Relaxed structures: CaTiO3

Biaxial strain was applied to CaTiO3 in the (001) plane. Positive strain is tensile. The atoms and the rest of the lattice relaxed, so that the only stress is the imposed one.

CaTiO3 (Pm-3m), -1% biaxial strain in the (001) plane, relaxed in PBE (Quantum ESPRESSO):
{"group": "P4/mmm", "cell": {"a": 3.841, "c": 3.903}, "sites": [["Ca", "1a", 0, 0, 0], ["O", "1c", 0.5, 0.5, 0], ["O", "2e", 0, 0.5, 0.5], ["Ti", "1d", 0.5, 0.5, 0.5]]}

CaTiO3 (Pm-3m), +1% biaxial strain in the (001) plane, relaxed in PBE (Quantum ESPRESSO):
{"group": "P4/mmm", "cell": {"a": 3.919, "c": 3.858}, "sites": [["Ca", "1a", 0, 0, 0], ["O", "1c", 0.5, 0.5, 0], ["O", "2e", 0, 0.5, 0.5], ["Ti", "1d", 0.5, 0.5, 0.5]]}

CaTiO3 (Pm-3m), +2% biaxial strain in the (001) plane, relaxed in PBE (Quantum ESPRESSO):
{"group": "P4/mmm", "cell": {"a": 3.957, "c": 3.838}, "sites": [["Ca", "1a", 0, 0, 0], ["O", "1c", 0.5, 0.5, 0], ["O", "2e", 0, 0.5, 0.5], ["Ti", "1d", 0.5, 0.5, 0.5]]}

CaTiO3 (Pm-3m), +2% biaxial strain in the (001) plane, other dimensions held, relaxed in PBE (Quantum ESPRESSO):
{"group": "P4/mmm", "cell": {"a": 3.957, "c": 3.88}, "sites": [["Ca", "1a", 0, 0, 0], ["O", "1c", 0.5, 0.5, 0], ["O", "2e", 0, 0.5, 0.5], ["Ti", "1d", 0.5, 0.5, 0.5]]}
